Monoclinic VPtSe2Te2 from first principles

The starting structure is that of PtSe2 (P-3m1), with 1/2 of the Pt replaced by V and 1/2 of the Se replaced by Te in one ordered arrangement.

Method
Structure relaxed by PBE+D3(BJ) in the program GPAW.

Computing times, on virtual CPUs of a shared server
Method | k-points | One run
PBE+D3(BJ) (GPAW) | 10×7×10 | 4.7 min on 8 CPUs
One run is the wall time to compute the 6-atom cell from scratch, at fixed geometry with those k-points, plus any analysis of its bands, orbitals and charges, which differs between methods.

The density of states is a broadened average over interpolated bands, and can be 20% or more from the value at the Fermi level itself. The spins were started parallel, and another order may lie lower.

Properties
Property | PBE+D3(BJ)
Formation energy (eV/atom) | −0.416
Spin moment per atom (μB) | 0.16
Volume per atom (Å³) | 21.76
Density of states at E_F (states/eV per atom) | 0.47

It has no band gap in PBE+D3(BJ).

Structure
The crystal is monoclinic (Cm). Its primitive cell in fractional coordinates:
a, b, c = 3.716, 6.188, 6.709 Å; α, β, γ = 62.95°, 106.08°, 90°
V 0.9911 0.9404 0.9822
Se 0.3549 0.9914 0.7098
Se 0.1493 0.5378 0.2987
Te 0.6185 0.0439 0.237
Te 0.8814 0.4481 0.7628
Pt 0.5048 0.5384 0.0095